Relaxed structures from a DFT study of interstitial P in InAs (F-43m)

They can include metastable forms and reference structures, such as a clean host or a free molecule. Learned potentials proposed many of the starting structures, and made any amorphous part.

A periodic cell (As27In27P, charge +1), relaxed in r2SCAN+rVV10:
55
Lattice="9.1235 0 -9.1235 0 9.1235 -9.1235 9.1235 9.1235 0" pbc="T T T"
In 15.241 15.221 -18.221
As 10.27 10.621 -16.67
As 13.78 13.801 -16.565
As 16.628 16.631 -16.56
In 12.079 9.186 -15.246
In 9.147 6.055 -15.119
In 6.007 9.114 -15.104
As 7.765 10.549 -13.761
As 13.619 10.661 -13.705
As 10.73 7.514 -13.616
As 10.613 13.718 -13.631
As 16.667 13.72 -13.635
As 13.579 16.801 -13.549
In 6.377 12.201 -12.336
In 15.088 9.098 -12.178
In 18.092 12.133 -12.165
In 9.204 9.055 -12.125
In 12.136 12.17 -12.141
In 15.132 15.235 -12.129
As 5.035 10.489 -10.909
As 7.705 7.476 -10.646
As 13.65 7.56 -10.582
As 10.65 10.631 -10.612
As 16.576 10.603 -10.626
As 7.644 13.702 -10.608
As 13.625 13.699 -10.616
As 10.548 4.351 -10.498
As 10.569 16.765 -10.526
In 4.031 12.147 -9.227
In 6.257 9.014 -9.104
In 17.958 8.999 -9.058
In 12.132 9.1 -9.075
In 15.102 12.138 -9.103
In 9.149 12.164 -9.092
In 12.116 15.205 -9.086
In 9.094 5.992 -8.999
As 7.416 4.603 -7.57
As 10.598 7.587 -7.566
As 4.502 7.688 -7.647
As 7.632 10.637 -7.573
As 13.645 10.604 -7.549
As 10.638 13.675 -7.548
In 9.011 3.229 -6.046
In 5.951 6.184 -6.05
In 12.104 6.158 -5.981
In 9.104 9.112 -6.019
In 6.13 12.134 -6.023
In 12.142 12.14 -6.043
As 4.596 4.495 -4.541
As 7.551 7.603 -4.527
As 10.589 10.668 -4.511
In 9.122 6.148 -2.99
In 3.107 5.924 -2.93
In 2.927 0.153 -2.837
P 1.812 2.128 -0.547

A periodic cell (As64In64P, charge +1), relaxed in r2SCAN+rVV10:
129
Lattice="-12.1647 0 12.1647 0 12.1647 12.1647 -12.1647 12.1647 0" pbc="T T T"
In -9.11 6.081 3.035
In -12.138 9.123 3.047
In -6.079 3.054 3.052
In -0.126 3.171 3.1
In -3.117 6.135 3.074
As -7.59 7.61 4.544
As -10.59 10.672 4.508
As -13.653 13.64 4.535
As -4.567 4.561 4.587
In -6.109 12.153 6.049
In -15.12 15.213 6.025
In -9.105 3.027 6.077
In -12.13 6.069 6.095
In -6.082 6.102 6.085
In -15.179 9.12 6.085
In -9.126 9.091 6.081
In -12.112 12.145 6.069
In -18.261 12.153 6.115
As -16.573 13.634 7.496
As -7.56 4.526 7.609
As -4.543 7.606 7.597
As -13.614 10.61 7.587
As -7.615 10.634 7.586
As -10.621 13.686 7.591
As -13.646 16.736 7.586
As -10.579 7.508 7.668
In -17.964 15.269 8.94
In -12.109 9.087 9.119
In -6.095 9.104 9.095
In -15.125 12.142 9.109
In -3.111 12.145 9.104
In -9.107 12.167 9.12
In -12.13 15.22 9.112
In -15.134 18.285 9.099
In -9.153 0.129 9.237
In -9.057 5.956 9.228
As -19.262 13.524 10.39
As -13.65 7.571 10.62
As -16.598 10.551 10.6
As -10.616 10.632 10.637
As -4.597 10.617 10.641
As -13.633 13.681 10.631
As -7.592 13.684 10.641
As -10.621 16.734 10.644
As -16.628 16.759 10.634
As -13.634 19.795 10.634
As -10.834 4.475 10.727
As -7.575 7.578 10.669
P -10.385 2.306 11.581
In -3.055 9.097 12.131
In -20.261 15.169 12.071
In -18.259 6.101 12.163
In -21.285 9.136 12.152
In -15.132 9.071 12.176
In -9.098 9.124 12.164
In -18.025 12.046 12.175
In -0.201 12.05 12.164
In -12.13 12.156 12.162
In -6.091 12.155 12.17
In -15.135 15.207 12.152
In -9.106 15.207 12.161
In -3.089 15.191 12.152
In -18.103 18.321 12.152
In -12.135 18.261 12.161
In -12.236 6.106 12.259
As -19.758 10.703 13.633
As -13.807 4.598 13.701
As -16.754 7.642 13.678
As -10.644 7.623 13.684
As -13.65 10.638 13.682
As -7.593 10.633 13.7
As -23.127 13.699 13.702
As -16.642 13.687 13.69
As -10.617 13.68 13.682
As -4.581 13.679 13.695
As -13.636 16.729 13.686
As -7.593 16.729 13.684
As -16.66 19.788 13.734
As -10.621 19.78 13.685
As -13.778 22.723 13.742
As -19.554 16.866 13.806
In -21.29 12.264 15.104
In -9.168 6.106 15.216
In -12.147 9.144 15.235
In -18.269 9.174 15.195
In -15.148 12.156 15.222
In -9.111 12.165 15.215
In -3.09 12.151 15.222
In -12.128 15.199 15.208
In -15.133 18.243 15.222
In -18.236 21.286 15.22
In -18.117 15.192 15.265
As -13.685 7.616 16.722
As -10.614 10.647 16.749
As -16.716 10.657 16.715
As -19.762 13.715 16.686
As -13.635 13.677 16.74
As -7.583 13.678 16.732
As -22.811 16.741 16.739
As -10.616 16.724 16.731
As -19.759 19.757 16.724
As -16.66 16.749 16.76
As -13.633 19.772 16.751
As -16.738 22.796 16.764
In -15.198 9.139 18.243
In -21.274 15.214 18.242
In -15.198 15.161 18.241
In -18.233 18.249 18.248
In -12.149 6.129 18.257
In -12.131 12.158 18.277
In -21.238 21.309 18.266
As -16.765 13.68 19.741
As -13.754 16.768 19.718
As -13.691 10.66 19.774
As -10.65 13.729 19.789
As -19.769 16.743 19.761
As -22.786 19.803 19.769
As -16.734 19.793 19.76
As -19.815 22.876 19.831
In -12.31 15.205 21.205
In -12.132 9.17 21.282
In -18.257 15.215 21.277
In -21.286 18.267 21.287
In -15.241 18.263 21.289
In -18.26 21.319 21.268
As -13.767 13.665 22.785
As -16.749 16.738 22.806
As -19.762 19.79 22.799
As -22.821 22.856 22.853

A periodic cell (As64In64P, charge +1), relaxed in r2SCAN+rVV10:
129
Lattice="-12.1647 0 12.1647 0 12.1647 12.1647 -12.1647 12.1647 0" pbc="T T T"
In -6.087 3.045 3.05
In -9.106 6.082 3.039
In -0.112 3.167 3.094
In -3.118 6.142 3.079
In -12.131 9.123 3.051
As -10.584 10.682 4.505
As -13.655 13.658 4.543
As -4.578 4.565 4.583
As -7.59 7.611 4.553
In -2.961 3.065 6.017
In -9.106 3.033 6.087
In -12.128 6.077 6.095
In -6.089 6.102 6.1
In -15.184 9.118 6.086
In -9.123 9.102 6.082
In -12.118 12.155 6.061
In -6.106 12.155 6.053
As -16.575 13.635 7.488
As -7.566 4.528 7.625
As -4.542 7.609 7.601
As -13.615 10.612 7.582
As -7.608 10.634 7.59
As -10.619 13.681 7.591
As -13.644 16.733 7.585
As -10.58 7.522 7.66
In -17.978 15.253 8.956
In -12.113 9.094 9.117
In -6.097 9.103 9.106
In -15.122 12.146 9.105
In -3.11 12.148 9.097
In -9.108 12.162 9.12
In -12.129 15.21 9.111
In -15.134 18.284 9.102
In -9.143 0.118 9.238
In -9.086 5.959 9.231
As -19.234 13.467 10.405
As -13.651 7.571 10.616
As -16.585 10.542 10.594
As -10.618 10.632 10.639
As -4.59 10.618 10.639
As -13.634 13.677 10.634
As -7.592 13.682 10.639
As -10.62 16.728 10.638
As -16.628 16.752 10.634
As -13.632 19.793 10.638
As -10.895 4.516 10.707
As -7.584 7.572 10.67
P -10.417 2.358 11.527
In -3.046 9.104 12.136
In -20.264 15.111 12.064
In -3.095 15.193 12.149
In -18.254 6.098 12.163
In -21.279 9.135 12.154
In -15.127 9.066 12.176
In -9.106 9.12 12.165
In -17.994 12.018 12.2
In -0.183 12.066 12.167
In -12.128 12.154 12.166
In -6.09 12.153 12.166
In -15.134 15.205 12.158
In -9.107 15.204 12.161
In -18.115 18.31 12.152
In -12.129 18.256 12.161
In -12.26 6.122 12.281
As -19.749 10.69 13.639
As -13.815 4.594 13.711
As -16.753 7.643 13.676
As -10.645 7.62 13.692
As -13.649 10.633 13.684
As -7.598 10.634 13.694
As -23.081 13.729 13.674
As -16.636 13.686 13.701
As -10.62 13.682 13.686
As -4.581 13.677 13.694
As -13.636 16.73 13.688
As -7.592 16.727 13.681
As -16.665 19.786 13.723
As -10.616 19.777 13.685
As -13.761 22.734 13.745
As -19.574 16.834 13.791
In -21.273 12.264 15.106
In -9.161 6.096 15.214
In -12.146 9.143 15.237
In -18.265 9.167 15.202
In -15.141 12.154 15.229
In -9.111 12.164 15.215
In -3.072 12.166 15.226
In -12.128 15.205 15.213
In -15.137 18.25 15.218
In -18.236 21.287 15.212
In -18.121 15.194 15.265
As -13.687 7.617 16.727
As -16.716 10.658 16.716
As -19.758 13.716 16.693
As -13.638 13.685 16.743
As -7.589 13.677 16.738
As -22.81 16.74 16.74
As -10.614 16.728 16.734
As -16.672 16.759 16.749
As -19.762 19.76 16.72
As -13.635 19.775 16.749
As -10.619 10.652 16.75
As -16.732 22.796 16.752
In -15.198 9.144 18.247
In -21.274 15.211 18.244
In -15.211 15.176 18.23
In -18.237 18.253 18.249
In -12.147 6.128 18.255
In -12.129 12.171 18.28
In -21.246 21.311 18.265
In -18.256 24.311 18.269
As -16.764 13.683 19.737
As -13.759 16.772 19.703
As -13.686 10.663 19.773
As -10.647 13.735 19.804
As -19.767 16.74 19.759
As -22.785 19.798 19.771
As -16.734 19.788 19.763
As -19.808 22.868 19.826
In -12.331 15.207 21.198
In -12.131 9.168 21.284
In -18.257 15.211 21.275
In -21.279 18.262 21.287
In -15.238 18.258 21.287
In -18.258 21.313 21.271
As -13.77 13.665 22.785
As -16.75 16.736 22.8
As -19.759 19.785 22.8
As -22.816 22.85 22.853

A periodic cell (As27In27P, atomic moments summing to 0.5 μB), relaxed in r2SCAN+rVV10:
55
Lattice="9.1235 0 -9.1235 0 9.1235 -9.1235 9.1235 9.1235 0" pbc="T T T"
In 12.189 12.154 -18.182
As 10.644 10.65 -16.707
As 13.697 13.7 -16.709
As 16.785 16.689 -16.698
In 6.133 9.093 -15.187
In 9.164 12.1 -15.087
In 12.212 15.198 -15.134
As 10.721 7.574 -13.677
As 13.702 10.612 -13.678
As 16.72 13.637 -13.712
As 7.661 10.545 -13.614
As 10.687 13.661 -13.633
As 13.751 16.703 -13.641
In 3.09 9.115 -12.152
In 6.132 12.121 -12.156
In 6.157 6.071 -12.113
In 9.172 9.02 -12.078
In 12.208 12.126 -12.128
In 9.156 15.191 -12.132
As 9.685 5.494 -11.208
As 13.725 7.567 -10.619
As 10.673 10.608 -10.616
As 16.764 10.604 -10.614
As 4.579 10.651 -10.634
As 7.638 13.651 -10.629
As 13.728 13.659 -10.627
As 10.695 16.706 -10.63
As 7.557 7.642 -10.532
In 3.087 6.06 -9.102
In 0.052 9.086 -9.103
In 12.172 9.074 -9.108
In 6.038 9.172 -9.125
In 9.149 12.135 -9.093
In 15.216 12.123 -9.114
In 6.14 15.183 -9.103
In 8.998 6.089 -8.852
As 4.593 7.601 -7.599
As 7.609 10.618 -7.595
As 13.715 10.576 -7.596
As 10.688 13.652 -7.593
As 7.599 4.428 -7.499
As 10.686 7.561 -7.549
In 3.085 3.004 -6.08
In 6.164 6.098 -6.126
In 3.058 9.113 -6.098
In 9.122 9.073 -6.103
In 6.075 12.129 -6.094
In 0.06 6.041 -6.049
As 4.727 4.504 -4.678
As 10.681 10.535 -4.641
As 7.634 7.578 -4.54
In 3.285 6.06 -3.182
In 9.11 12.006 -3.137
In 6.107 9.105 -3.032
P 2.249 3.887 -2.139

A periodic cell (As27In27P, atomic moments summing to 0.5 μB), relaxed in r2SCAN+rVV10:
55
Lattice="9.1235 0 -9.1235 0 9.1235 -9.1235 9.1235 9.1235 0" pbc="T T T"
In 9.151 9.182 -18.174
In 15.217 15.227 -18.235
As 10.687 10.699 -16.692
As 13.747 13.721 -16.663
As 16.752 16.745 -16.716
In 12.16 9.114 -15.193
In 6.162 9.172 -15.191
In 9.164 12.212 -15.169
In 12.185 15.212 -15.174
As 16.758 13.508 -13.824
As 10.63 7.581 -13.7
As 13.697 10.623 -13.692
As 7.642 10.691 -13.652
As 13.882 16.587 -13.736
As 10.69 13.7 -13.638
In 9.135 9.108 -12.168
In 15.343 14.961 -12.219
In 12.189 12.137 -12.141
In 9.15 15.209 -12.142
P 12.774 16.567 -11.522
As 10.612 4.585 -10.659
As 7.603 7.509 -10.744
As 13.685 7.592 -10.644
As 10.639 10.618 -10.636
As 16.756 10.601 -10.649
As 4.631 10.987 -10.587
As 13.734 13.583 -10.597
As 7.661 13.719 -10.585
As 10.589 16.564 -10.431
In 5.505 8.684 -9.687
In 9.1 6.09 -9.112
In 12.161 9.104 -9.117
In 8.967 11.967 -9.1
In 15.24 12.086 -9.099
In 12.145 3.209 -9.037
In 12.11 14.94 -8.971
As 7.318 10.335 -7.883
As 7.61 4.537 -7.598
As 4.452 7.5 -7.593
As 10.648 7.579 -7.593
As 13.69 10.604 -7.578
As 10.496 13.491 -7.571
In 8.963 9.094 -6.242
In 6.117 11.977 -6.232
In 6.092 6.085 -6.106
In 12.166 12.147 -6.09
In 9.122 15.171 -6.089
As 10.494 10.651 -4.708
As 4.546 4.578 -4.596
As 7.611 7.576 -4.559
In 3.056 0.596 -3.061
In 6.179 3.205 -3.072
In 3.038 6.086 -3.048
In 6.086 9.102 -3.048
In 9.118 12.156 -3.039

A periodic cell (As27In27P, charge +1), relaxed in HSE06:
55
Lattice="9.1235 0 -9.1235 0 9.1235 -9.1235 9.1235 9.1235 0" pbc="T T T"
As 10.293 10.625 -16.683
As 13.82 13.813 -16.557
As 16.648 16.655 -16.588
In 12.098 9.171 -15.24
In 9.137 6.053 -15.14
In 6.014 9.108 -15.123
As 7.718 10.563 -13.736
As 13.621 10.655 -13.692
As 10.703 7.532 -13.631
As 10.608 13.705 -13.642
As 16.672 13.719 -13.643
As 13.598 16.78 -13.573
In 6.325 12.199 -12.3
In 15.093 9.094 -12.161
In 18.083 12.121 -12.174
In 9.183 9.07 -12.13
In 12.129 12.169 -12.14
In 15.137 15.224 -12.128
As 5.01 10.478 -10.868
As 7.692 7.488 -10.646
As 13.645 7.556 -10.581
As 10.646 10.626 -10.613
As 16.585 10.608 -10.619
As 7.648 13.698 -10.612
As 13.626 13.696 -10.617
As 10.586 16.767 -10.551
As 10.489 4.388 -10.528
In 4.038 12.135 -9.179
In 6.257 9.002 -9.087
In 18.003 9.013 -9.084
In 12.134 9.102 -9.075
In 15.107 12.147 -9.096
In 9.144 12.155 -9.093
In 6.133 15.225 -9.106
In 12.119 15.211 -9.09
In 9.083 6.017 -8.999
As 7.437 4.595 -7.562
As 10.605 7.589 -7.562
As 4.517 7.663 -7.627
As 7.635 10.629 -7.565
As 10.637 13.676 -7.557
As 13.644 10.612 -7.549
In 9.006 3.188 -6.04
In 12.105 6.139 -5.989
In 5.972 6.155 -6.037
In 9.114 9.108 -6.012
In 6.133 12.123 -6.01
In 12.137 12.144 -6.041
As 4.575 4.505 -4.527
As 7.551 7.607 -4.522
As 10.598 10.667 -4.506
In 9.123 6.138 -3.001
In 2.955 0.123 -2.877
In 3.079 5.951 -2.941
P 1.804 2.209 -0.549

A periodic cell (As27In27P, net moment 1 μB), relaxed in HSE06:
55
Lattice="9.1235 0 -9.1235 0 9.1235 -9.1235 9.1235 9.1235 0" pbc="T T T"
As 10.724 10.696 -16.726
As 13.745 13.703 -16.747
As 16.727 16.743 -16.723
In 9.123 12.125 -15.234
In 12.198 15.19 -15.214
In 15.203 18.166 -15.199
As 10.679 13.588 -13.768
As 10.667 7.585 -13.721
As 7.604 10.605 -13.725
As 13.722 10.614 -13.727
As 16.75 13.707 -13.749
As 13.694 16.71 -13.691
In 9.145 3.11 -12.21
In 9.143 9.112 -12.202
In 6.102 12.128 -12.2
In 12.196 12.122 -12.194
In 15.219 15.19 -12.195
P 11.432 16.208 -11.421
As 10.675 4.585 -10.673
As 7.625 7.584 -10.681
As 13.724 7.585 -10.664
As 10.678 10.606 -10.673
As 16.717 10.707 -10.735
As 7.612 13.625 -10.702
As 13.773 13.586 -10.682
As 4.596 10.669 -10.629
As 9.793 16.217 -9.789
In 6.124 9.111 -9.158
In 9.169 12.153 -9.166
In 6.156 15.204 -9.159
In 3.186 5.96 -9.124
In 9.144 6.085 -9.142
In 12.207 9.111 -9.138
In 15.235 12.125 -9.123
In 9.016 0.267 -9.037
As 7.631 4.543 -7.631
As 4.596 7.594 -7.64
As 10.682 7.583 -7.623
As 7.639 10.637 -7.64
As 13.73 10.605 -7.602
As 10.709 13.624 -7.615
In 9.17 15.204 -6.157
In 6.112 6.058 -6.109
In 3.063 9.096 -6.112
In 9.16 9.112 -6.124
In 12.202 12.125 -6.101
In 6.117 12.15 -6.114
As 4.59 4.54 -4.591
As 7.641 7.595 -4.596
As 10.626 10.671 -4.596
In 9.123 5.966 -3.177
In 3.117 0.154 -3.121
In 3.085 6.085 -3.08
In 6.109 9.097 -3.066
In 3.085 3.102 -0.018

A periodic cell (As27In27P, charge -3), relaxed in HSE06:
55
Lattice="9.1235 0 -9.1235 0 9.1235 -9.1235 9.1235 9.1235 0" pbc="T T T"
As 13.73 13.704 -16.901
As 10.652 10.659 -16.718
As 16.729 16.725 -16.733
In 15.154 12.192 -15.145
In 12.273 15.123 -15.092
As 10.627 7.615 -13.683
As 13.686 10.408 -13.678
As 7.612 10.65 -13.688
P 13.673 13.576 -13.695
As 16.906 13.697 -13.725
As 13.684 16.929 -13.693
As 10.458 13.709 -13.643
In 15.087 15.115 -12.294
In 6.091 12.167 -12.159
In 12.212 12.196 -12.22
In 12.155 6.111 -12.147
In 9.097 9.11 -12.136
As 7.528 7.524 -10.726
As 10.656 10.635 -10.662
As 16.72 10.658 -10.652
As 10.636 4.574 -10.627
As 13.681 7.62 -10.618
As 4.57 10.648 -10.631
As 7.623 13.658 -10.625
As 10.64 16.726 -10.643
As 13.646 13.699 -10.475
In 6.121 9.105 -9.15
In 9.126 0.015 -9.123
In 6.068 3.063 -9.101
In 3.026 6.076 -9.067
In 9.121 6.144 -9.128
In 12.132 9.113 -9.095
In 9.126 12.118 -9.118
As 7.613 4.575 -7.621
As 4.564 7.614 -7.627
As 7.588 10.634 -7.585
As 13.679 10.655 -7.614
As 10.632 13.662 -7.616
As 10.705 7.535 -7.536
In 6.092 0.059 -6.1
In 3.045 3.053 -6.079
In 9.097 3.069 -6.073
In 0.06 6.082 -6.099
In 6.098 6.111 -6.096
In 3.037 9.076 -6.091
In 9.155 9.118 -6.106
As 4.567 4.584 -4.556
As 7.622 7.623 -4.567
As 10.642 10.655 -4.559
In 3.036 0.055 -3.029
In 0.031 3.065 -3.047
In 9.055 6.085 -3.025
In 6.09 9.073 -3.029
In 6.098 6.076 -0.064
In 3.061 3.064 -0.02

A periodic cell (As27In27P, charge -1), relaxed in HSE06:
55
Lattice="9.1235 0 -9.1235 0 9.1235 -9.1235 9.1235 9.1235 0" pbc="T T T"
As 16.776 16.716 -16.779
As 10.721 10.717 -16.718
As 13.747 13.722 -16.729
In 9.118 12.121 -15.208
In 12.169 15.162 -15.165
In 15.219 18.085 -15.224
As 16.743 13.725 -13.753
As 10.66 7.575 -13.736
As 7.585 10.571 -13.744
As 13.714 10.621 -13.717
As 10.625 13.597 -13.718
As 13.674 16.701 -13.671
In 9.131 3.126 -12.217
In 9.138 9.104 -12.207
In 6.11 12.108 -12.202
In 12.187 12.137 -12.187
In 15.18 15.165 -12.176
P 11.557 16.179 -11.553
As 10.674 4.593 -10.671
As 7.611 7.576 -10.684
As 13.735 7.574 -10.658
As 10.672 10.592 -10.671
As 16.716 10.72 -10.729
As 7.627 13.603 -10.74
As 4.596 10.686 -10.615
As 13.732 13.595 -10.638
As 9.765 16.198 -9.764
In 3.115 6.116 -9.19
In 9.164 12.16 -9.164
In 6.186 15.165 -9.183
In 9.094 0.27 -9.103
In 12.217 3.124 -9.123
In 9.136 6.09 -9.133
In 6.121 9.113 -9.15
In 12.208 9.102 -9.135
In 15.212 12.12 -9.121
As 7.628 4.527 -7.628
As 4.604 7.599 -7.625
As 10.685 7.574 -7.606
As 7.641 10.636 -7.635
As 13.744 10.574 -7.588
As 10.748 13.615 -7.648
In 9.193 15.17 -6.198
In 6.108 6.041 -6.106
In 3.063 9.104 -6.113
In 9.157 9.113 -6.112
In 6.115 12.148 -6.109
In 12.197 12.111 -6.118
As 4.587 4.519 -4.591
As 7.627 7.598 -4.601
As 10.625 10.684 -4.589
In 3.085 0.178 -3.069
In 3.089 6.089 -3.088
In 9.17 6.112 -3.09
In 6.111 9.102 -3.063

A periodic cell (As27In27P, charge -2, net moment 1 μB), relaxed in HSE06:
55
Lattice="9.1235 0 -9.1235 0 9.1235 -9.1235 9.1235 9.1235 0" pbc="T T T"
In 12.188 12.193 -18.226
As 13.731 13.708 -16.808
As 10.657 10.648 -16.709
As 16.73 16.746 -16.723
In 15.161 12.108 -15.152
In 12.272 15.23 -15.087
As 10.618 7.582 -13.682
As 13.687 10.401 -13.682
As 7.634 10.671 -13.677
P 13.67 13.647 -13.7
As 16.821 13.697 -13.733
As 13.683 17.012 -13.689
As 10.546 13.708 -13.635
In 15.083 15.212 -12.299
In 9.119 3.072 -12.18
In 12.209 12.109 -12.216
In 6.088 12.168 -12.157
In 12.154 6.087 -12.147
In 9.099 9.1 -12.148
In 9.088 15.192 -12.134
As 7.549 7.539 -10.702
As 16.716 10.647 -10.661
As 10.638 4.553 -10.628
As 13.683 7.583 -10.61
As 10.642 10.614 -10.649
As 4.571 10.67 -10.61
As 7.612 13.666 -10.625
As 13.643 13.697 -10.565
As 10.641 16.746 -10.648
In 9.125 0.023 -9.122
In 9.12 6.113 -9.128
In 6.104 9.1 -9.149
In 12.148 9.108 -9.1
In 9.127 12.126 -9.12
In 15.19 12.192 -9.139
In 6.113 15.193 -9.141
In 12.136 15.19 -9.11
As 7.613 4.553 -7.618
As 4.563 7.579 -7.637
As 10.683 7.553 -7.562
As 7.601 10.614 -7.602
As 13.678 10.674 -7.634
As 10.64 13.666 -7.616
In 6.111 0.11 -6.111
In 3.046 3.05 -6.081
In 9.135 3.074 -6.063
In 6.097 6.087 -6.098
In 3.025 9.038 -6.102
In 9.149 9.109 -6.096
In 9.154 15.189 -6.112
As 4.567 4.573 -4.558
As 7.63 7.586 -4.567
As 10.619 10.674 -4.569
In 3.015 0.109 -3.012
In 6.103 9.036 -3.019

A periodic cell (As27In27P, charge +1), relaxed in DD-RSH-CAM:
55
Lattice="9.1235 0 -9.1235 0 9.1235 -9.1235 9.1235 9.1235 0" pbc="T T T"
As 10.278 10.627 -16.683
As 13.793 13.809 -16.559
As 16.632 16.635 -16.562
In 12.079 9.185 -15.247
In 9.148 6.055 -15.123
In 6.007 9.114 -15.108
As 7.754 10.551 -13.754
As 13.619 10.654 -13.702
As 10.731 7.518 -13.62
As 10.609 13.716 -13.631
As 16.669 13.724 -13.637
As 13.585 16.796 -13.556
In 6.36 12.2 -12.327
In 15.091 9.099 -12.168
In 18.091 12.131 -12.167
In 9.201 9.057 -12.127
In 12.135 12.169 -12.142
In 15.131 15.232 -12.128
As 5.027 10.481 -10.9
As 7.703 7.478 -10.648
As 13.646 7.557 -10.585
As 10.65 10.63 -10.613
As 16.588 10.607 -10.623
As 7.644 13.7 -10.61
As 13.624 13.699 -10.614
As 10.532 4.353 -10.5
As 10.575 16.774 -10.531
In 4.034 12.142 -9.214
In 6.258 9.007 -9.099
In 17.97 9.002 -9.064
In 12.133 9.1 -9.077
In 15.103 12.138 -9.103
In 9.147 12.161 -9.093
In 6.12 15.222 -9.1
In 12.115 15.209 -9.087
In 9.096 5.998 -9.001
As 7.422 4.601 -7.573
As 10.6 7.591 -7.565
As 4.503 7.685 -7.639
As 7.632 10.634 -7.57
As 13.643 10.608 -7.548
As 10.64 13.675 -7.55
In 9.01 3.219 -6.048
In 5.957 6.176 -6.049
In 12.103 6.154 -5.982
In 9.107 9.111 -6.014
In 6.13 12.132 -6.017
In 12.14 12.14 -6.039
As 4.588 4.502 -4.536
As 7.548 7.606 -4.524
As 10.591 10.669 -4.508
In 9.122 6.149 -2.991
In 2.934 0.142 -2.853
In 3.094 5.925 -2.928
P 1.809 2.14 -0.559

A periodic cell (As27In27P, net moment 1 μB), relaxed in DD-RSH-CAM:
55
Lattice="9.1235 0 -9.1235 0 9.1235 -9.1235 9.1235 9.1235 0" pbc="T T T"
As 16.767 16.744 -16.755
As 10.734 10.703 -16.725
As 13.754 13.721 -16.734
In 9.108 12.111 -15.235
In 12.188 15.188 -15.203
In 15.206 18.104 -15.2
As 10.666 13.58 -13.768
As 16.737 13.723 -13.759
As 10.663 7.585 -13.721
As 7.588 10.583 -13.739
As 13.718 10.618 -13.725
As 13.665 16.708 -13.659
In 9.136 3.139 -12.216
In 9.139 9.117 -12.205
In 6.102 12.117 -12.211
In 12.189 12.128 -12.188
In 15.211 15.186 -12.185
P 11.47 16.186 -11.464
As 10.677 4.595 -10.67
As 7.623 7.585 -10.683
As 13.727 7.587 -10.656
As 10.672 10.604 -10.671
As 16.714 10.719 -10.748
As 7.609 13.618 -10.711
As 13.772 13.578 -10.67
As 4.597 10.68 -10.615
As 9.793 16.193 -9.792
In 6.125 9.109 -9.155
In 9.171 12.161 -9.167
In 6.167 15.203 -9.162
In 9.063 0.281 -9.089
In 12.218 3.126 -9.13
In 3.181 5.974 -9.124
In 9.145 6.096 -9.139
In 12.208 9.12 -9.136
In 15.233 12.112 -9.107
As 7.633 4.542 -7.634
As 4.599 7.594 -7.633
As 10.686 7.588 -7.619
As 7.639 10.64 -7.643
As 13.744 10.58 -7.584
As 10.719 13.613 -7.611
In 9.179 15.199 -6.164
In 6.109 6.047 -6.108
In 3.063 9.095 -6.107
In 9.155 9.112 -6.126
In 6.115 12.144 -6.113
In 12.215 12.111 -6.099
As 4.586 4.537 -4.586
As 7.631 7.598 -4.602
As 10.609 10.684 -4.598
In 9.121 5.983 -3.175
In 3.08 0.184 -3.087
In 3.087 6.094 -3.078
In 6.104 9.098 -3.066

A periodic cell (As27In27P, charge -3), relaxed in DD-RSH-CAM:
55
Lattice="9.1235 0 -9.1235 0 9.1235 -9.1235 9.1235 9.1235 0" pbc="T T T"
As 13.73 13.704 -16.901
As 10.652 10.659 -16.718
As 16.729 16.725 -16.733
In 15.154 12.192 -15.145
In 12.273 15.123 -15.092
As 10.627 7.615 -13.683
As 13.686 10.408 -13.678
As 7.612 10.65 -13.688
P 13.673 13.576 -13.695
As 16.906 13.697 -13.725
As 13.684 16.929 -13.693
As 10.458 13.709 -13.643
In 15.087 15.115 -12.294
In 6.091 12.167 -12.159
In 12.212 12.196 -12.22
In 12.155 6.111 -12.147
In 9.097 9.11 -12.136
As 7.528 7.524 -10.726
As 10.656 10.635 -10.662
As 16.72 10.658 -10.652
As 10.636 4.574 -10.627
As 13.681 7.62 -10.618
As 4.57 10.648 -10.631
As 7.623 13.658 -10.625
As 10.64 16.726 -10.643
As 13.646 13.699 -10.475
In 6.121 9.105 -9.15
In 9.126 0.015 -9.123
In 6.068 3.063 -9.101
In 3.026 6.076 -9.067
In 9.121 6.144 -9.128
In 12.132 9.113 -9.095
In 9.126 12.118 -9.118
As 7.613 4.575 -7.621
As 4.564 7.614 -7.627
As 7.588 10.634 -7.585
As 13.679 10.655 -7.614
As 10.632 13.662 -7.616
As 10.705 7.535 -7.536
In 6.092 0.059 -6.1
In 3.045 3.053 -6.079
In 9.097 3.069 -6.073
In 0.06 6.082 -6.099
In 6.098 6.111 -6.096
In 3.037 9.076 -6.091
In 9.155 9.118 -6.106
As 4.567 4.584 -4.556
As 7.622 7.623 -4.567
As 10.642 10.655 -4.559
In 3.036 0.055 -3.029
In 0.031 3.065 -3.047
In 9.055 6.085 -3.025
In 6.09 9.073 -3.029
In 6.098 6.076 -0.064
In 3.061 3.064 -0.02

A periodic cell (As27In27P, charge -1), relaxed in DD-RSH-CAM:
55
Lattice="9.1235 0 -9.1235 0 9.1235 -9.1235 9.1235 9.1235 0" pbc="T T T"
As 16.806 16.714 -16.812
As 10.732 10.721 -16.719
As 13.754 13.735 -16.716
In 9.11 12.105 -15.21
In 12.163 15.16 -15.156
In 15.22 18.027 -15.225
As 7.567 10.551 -13.76
As 16.736 13.742 -13.765
As 10.653 7.575 -13.738
As 13.71 10.626 -13.715
As 10.609 13.59 -13.719
As 13.647 16.699 -13.64
In 9.125 3.153 -12.223
In 9.137 9.117 -12.211
In 6.101 12.09 -12.213
In 12.185 12.151 -12.182
In 15.181 15.163 -12.17
P 11.575 16.161 -11.584
As 7.619 13.59 -10.755
As 10.674 4.605 -10.669
As 7.612 7.581 -10.688
As 13.735 7.574 -10.652
As 10.672 10.598 -10.67
As 16.712 10.73 -10.746
As 4.594 10.692 -10.597
As 13.741 13.589 -10.625
As 9.748 16.187 -9.749
In 9.133 0.293 -9.15
In 3.119 6.128 -9.197
In 9.167 12.17 -9.166
In 6.19 15.158 -9.188
In 12.221 3.148 -9.113
In 9.137 6.104 -9.129
In 6.126 9.112 -9.143
In 12.212 9.115 -9.133
In 15.218 12.108 -9.108
As 10.768 13.609 -7.652
As 7.635 4.526 -7.631
As 4.608 7.598 -7.619
As 10.694 7.579 -7.603
As 7.646 10.64 -7.633
As 13.76 10.555 -7.572
In 9.204 15.166 -6.209
In 6.106 6.027 -6.106
In 3.063 9.102 -6.11
In 9.158 9.11 -6.11
In 6.116 12.144 -6.107
In 12.203 12.095 -6.116
As 4.58 4.514 -4.589
As 7.617 7.597 -4.607
As 10.612 10.69 -4.584
In 3.09 6.098 -3.089
In 9.159 6.116 -3.089
In 6.105 9.099 -3.066
In 3.046 0.199 -3.026
